Crystal record: ZrMoN2 (P-6)

ZrMoN2 was built from ZrWN2 (P-6; itself made from TaN by substitution) by replacing W by Mo.

The geometry is from PBEsol (VASP, 520 eV cutoff) under symmetry constraints. Values from the machine-learned potential SevenNet-l3i5 follow a separate relaxation.

Computing times, on virtual CPUs of a shared server
Method | k-points | One run
PBEsol (VASP) | 7×7×5 | 2.8 min on 2 CPUs
SevenNet-l3i5 | n/a | under 1 s on 1 CPU
One run is the wall time to compute the 12-atom cell from scratch, at fixed geometry with those k-points, plus any analysis of its bands, orbitals and charges, which differs between methods.

The density of states is a broadened average over interpolated bands, and can be 20% or more from the value at the Fermi level itself. The orbitals' densities at the program's own Fermi level add up to more than the PBEsol density of states. Two such values in three are over 10% too low, and some by half.

The crystal is hexagonal, P-6 (No. 174), with a = 5.214 Å, c = 5.816 Å. Its sites are N 6l (0.4072, 0.0064, 0.239); Zr 2g (0, 0, 0.248), 1d (1/3, 2/3, 1/2); Mo 1c (1/3, 2/3, 0), 1e (2/3, 1/3, 0), 1f (2/3, 1/3, 1/2).

Property | PBEsol | SevenNet-l3i5
Formation energy (eV/atom) | −1.111 | −0.828
Volume per atom (Å³) | 11.41 | 11.87
Bulk modulus (GPa) | n/a | 261
Density of states within 0.4 eV of E_F (states/eV per atom) | 0.20 | n/a

It has no band gap in PBEsol, and the states at the Fermi level are mainly Mo d.

At 0 K, SevenNet-l3i5 finds no imaginary vibration in a supercell of 48 atoms.